Sr4Pt2Cd6Al7Ga (I-42m)

This crystal was derived from Sr2PtZn3Ga4 (P-4m2) by replacing Zn by Cd, then replacing 87.5% of the Ga by Al in an ordered pattern.

How was it computed?
r2SCAN: meta-GGA DFT (our DFT code), gave the structure
HSE06: hybrid DFT (our DFT code), relaxed for itself
PBEsol: plane-wave DFT (our DFT code), relaxed for itself
PET-MAD-S 1.6: machine-learned potential, relaxed for itself

Computing times, on virtual CPUs of a shared AMD EPYC server
Method | k-points | One run
r2SCAN (our DFT code) | 5×5×5 | 2 min on 2 CPUs
r2SCAN (VASP) | 5×5×5 | not given
PBEsol (our DFT code) | 5×5×5 | 1.9 min on 1 CPU
r2SCAN+SOC (our DFT code) | 5×5×5 | 6.1 min on 4 CPUs
MS1 (VASP) | 5×5×5 | not given
HSE06 (our DFT code) | 5×5×5 | 4.2 min on 16 CPUs
PET-MAD-S 1.6 | n/a | under 1 s on 1 CPU
One run is the wall time to compute the 20-atom cell from scratch, at fixed geometry with those k-points, plus any analysis of its bands, orbitals and charges, which differs between methods.

HSE06 tends to make a metal's bands too wide and its moments too large, so a GGA is often nearer to measurement. The density of states is a broadened average over interpolated bands, and can be 20% or more from the value at the Fermi level itself.

Where are the atoms?
The crystal is tetragonal, I-42m (No. 121), with a = 6.398 Å, c = 22.355 Å. Its sites are Cd 4d (0, 1/2, 1/4), 8i (1/4, 1/4, 0.0715); Al 4c (0, 1/2, 0), 2a (0, 0, 0), 8i (0.250, 0.250, 0.1935); Ga 2b (0, 0, 1/2); Sr 8i (0.249, 0.249, 0.3706); Pt 4e (0, 0, 0.2499).

What does the calculation predict?
Property | Method and value
Formation energy (eV/atom) | r2SCAN gives −0.399, HSE06 gives −0.374, PBEsol gives −0.359, PET-MAD-S 1.6 gives −0.394
Volume per atom (Å³) | r2SCAN gives 22.88, HSE06 gives 23.11, PBEsol gives 22.30, PET-MAD-S 1.6 gives 22.84
Bulk modulus (GPa) | PET-MAD-S 1.6 gives 58
Density of states within 0.4 eV of E_F (states/eV per atom) | r2SCAN gives 0.40, HSE06 gives 0.36, PBEsol gives 0.44

It has no band gap in r2SCAN. It has none in HSE06 either. With 6×6×6 k-points in place of 5×5×5, r2SCAN gives a density of states within 0.4 eV of E_F of 0.44 states/eV per atom.

What is known of its stability?
At 0 K, PET-MAD-S 1.6 finds no imaginary vibration in a supercell of 80 atoms.